Relaxed structures: Ru2Pt

In Ru2Pt, every Ru atom was replaced by Ni or Cu. Each began in the structure of Ru2Pt, and the atoms and the lattice relaxed within its symmetry.

Ru2Pt (Immm), relaxed in PBEsol (VASP):
{"group": "Immm", "cell": {"a": 2.694, "b": 3.786, "c": 8.159}, "sites": [["Pt", "2a", 0, 0, 0], ["Ru", "4i", 0, 0, 0.3255]]}

Ni2Pt (Immm), spin-polarized, relaxed in PBEsol (VASP):
{"group": "Immm", "cell": {"a": 2.631, "b": 3.563, "c": 7.734}, "sites": [["Ni", "4i", 0, 0, 0.3296], ["Pt", "2a", 0, 0, 0]]}

Cu2Pt (Immm), relaxed in PBEsol (VASP):
{"group": "Immm", "cell": {"a": 2.692, "b": 3.602, "c": 7.871}, "sites": [["Cu", "4i", 0, 0, 0.3308], ["Pt", "2a", 0, 0, 0]]}

Ni2Pt (Immm), held on the lattice of Ru2Pt, spin-polarized, relaxed in PBEsol (VASP):
{"group": "Immm", "cell": {"a": 2.694, "b": 3.786, "c": 8.159}, "sites": [["Ni", "4i", 0, 0, 0.3314], ["Pt", "2a", 0, 0, 0]]}
